CsVS2 (C2/c)

The starting structure is a calculated one, made by putting other elements into a structure from the Materials Project or the Crystallography Open Database and relaxing it with the learned potential PET-OMat.

Structure relaxed by r2SCAN in the program VASP. Also run on that structure: the hybrid HSE06 (VASP). Relaxed separately: PBEsol (GPAW) and the machine-learned potential PET-OMat-S.

Computing times, on virtual CPUs of a shared Intel Xeon server
Method | k-points | One run
r2SCAN (VASP) | 6×6×7 | not given
PBEsol (GPAW) | 6×6×7 | 4.2 min on 8 CPUs
MS1 (VASP) | 6×6×7 | not given
r2SCAN+SOC (VASP) | 6×6×7 | not given
HSE06 (VASP) | 3×3×4 | not given
PET-OMat-S | n/a | under 1 s on 1 CPU
PBEsol+DMFT (w2dynamics) | 6×6×6 | not given
One run is the wall time to compute the 8-atom cell from scratch, at fixed geometry with those k-points, plus any analysis of its bands, orbitals and charges, which differs between methods. DMFT's k-points and times are for primitive cells, which can have fewer atoms, and one run covers its bands and all the iterations of its loop.

The formation energy's elemental references include the S8 molecule. The density of states is a broadened average over interpolated bands, and can be 20% or more from the value at the Fermi level itself. The spins were started parallel, and another order may lie lower.

data_CsVS2
_symmetry_space_group_name_H-M 'C2/c'
_symmetry_Int_Tables_number 15
_cell_length_a 7.476
_cell_length_b 12.555
_cell_length_c 5.566
_cell_angle_alpha 90
_cell_angle_beta 111.34
_cell_angle_gamma 90
loop_
_atom_site_label
_atom_site_fract_x
_atom_site_fract_y
_atom_site_fract_z
S1 0.3195 0.0974 0.4079
V1 0 0.4984 0.25
Cs1 0 0.152 0.75

Property | Method and value
Band gap (eV) | r2SCAN gives 0.41, HSE06 gives 1.60, PBEsol gives 0.00
Formation energy (eV/atom) | r2SCAN gives −1.357, PBEsol gives −1.145, PET-OMat-S gives −1.141
Spin moment per atom (μB) | r2SCAN gives 0.00, HSE06 gives 0.00, PBEsol gives 0.11
Volume per atom (Å³) | r2SCAN gives 30.41, PBEsol gives 28.93, PET-OMat-S gives 31.68
Bulk modulus (GPa) | PET-OMat-S gives 15
Density of states at E_F (states/eV per atom) | PBEsol gives 0.56
Highest phonon at Γ (cm⁻¹) | PET-OMat-S gives 440

In r2SCAN the valence edge is mainly V d; the conduction edge is mainly V d. Dynamical mean-field theory (PBEsol+DMFT in w2dynamics; U = 4.9 eV and J = 0.64 eV on V d; a static U of 3 eV on S p) describes the paramagnet at 600 K. Such results depend on U and J, and some true Mott insulators stay metals. The paramagnet is a metal whose quasiparticles are damped, so its mass enhancement is rough. It has a mass enhancement of 2.1 and unscreened d moments of up to 0.8 μB.

At 0 K, PBEsol in the program VASP finds no imaginary vibration at the zone centre.